Crystal record: MgBeSi2As2P2 (C2)

MgBeSi2As2P2 was derived from MgBeSi2As4 (I-4) by replacing 50% of the As by P in an ordered pattern.

We optimised the atoms and lattice with plane-wave r2SCAN in VASP, keeping the symmetry. For comparison we relaxed it with the hybrid HSE06 (VASP) and PBEsol (GPAW).

Computing times, on virtual CPUs of a shared AMD EPYC server
Method | k-points | One run
r2SCAN (VASP) | 6×6×6 | not given
PBEsol (GPAW) | 6×6×6 | 3.4 min on 2 CPUs
SCAN (VASP) | 6×6×6 | not given
r2SCAN-L (VASP) | 6×6×6 | not given
HSE03 (VASP) | 3×3×3 | not given
HSE06 (VASP) | 3×3×3 | not given
One run is the wall time to compute the 8-atom cell from scratch, at fixed geometry with those k-points, plus any analysis of its bands, orbitals and charges, which differs between methods. Semilocal runs correct the energies, forces and stresses of HSE03 (VASP) and HSE06 (VASP) for a coarse k-mesh, and a single run's time leaves them out.

The formation energy's elemental references include orthorhombic P. The HSE06 k-mesh is coarse, which can put its gap about 0.05 eV off.

Property | r2SCAN | HSE06 | PBEsol
Band gap (eV) | 1.37 | 1.72 | 0.94
Formation energy (eV/atom) | −0.371 | −0.360 | −0.270
Volume per atom (Å³) | 19.89 | 19.78 | 19.82
Bulk modulus (GPa) | 81 | n/a | 78
Harmonic-mean electron mass (m_e) | 0.376 | 0.356 | n/a
Harmonic-mean hole mass (m_e) | 0.33 | 0.32 | n/a

In r2SCAN the gap is direct; the valence edge is mainly As p and P p.

At 0 K, PBEsol finds no imaginary vibration at the zone centre. Its r2SCAN energy of mixing from MgBeSi2As4 and MgBeSi2P4 in the I-4 structure is +6 meV/atom.

The crystal is monoclinic (C2). Its primitive cell in JSON:
{"lattice_angstrom": [[-2.7048, 2.7332, 5.3222], [2.7048, -2.7332, 5.3222], [2.7348, 2.7631, -5.3222]], "species": ["Be", "Mg", "Si", "Si", "As", "As", "P", "P"], "fractional": [[0.2431, 0.7431, 0.5], [0.009, 0.009, 0.0], [0.5036, 0.5036, 0.0], [0.7466, 0.2466, 0.5], [0.1345, 0.6103, 0.0135], [0.5968, 0.121, 0.9865], [0.4016, 0.405, 0.5403], [0.8648, 0.8614, 0.4597]]}